Relaxed structures: Na2S

In Na2S, a fraction x of the S atoms was replaced by Se. Every composition used one cell of 12 atoms with 4 of these sites, and the atoms and the lattice relaxed.

Na4SeS (P4/mmm), relaxed in PBEsol (VASP):
{"group": "P4/mmm", "cell": {"a": 4.681, "c": 6.639}, "sites": [["Na", "4i", 0, 0.5, 0.2572], ["S", "1d", 0.5, 0.5, 0.5], ["Se", "1a", 0, 0, 0]]}
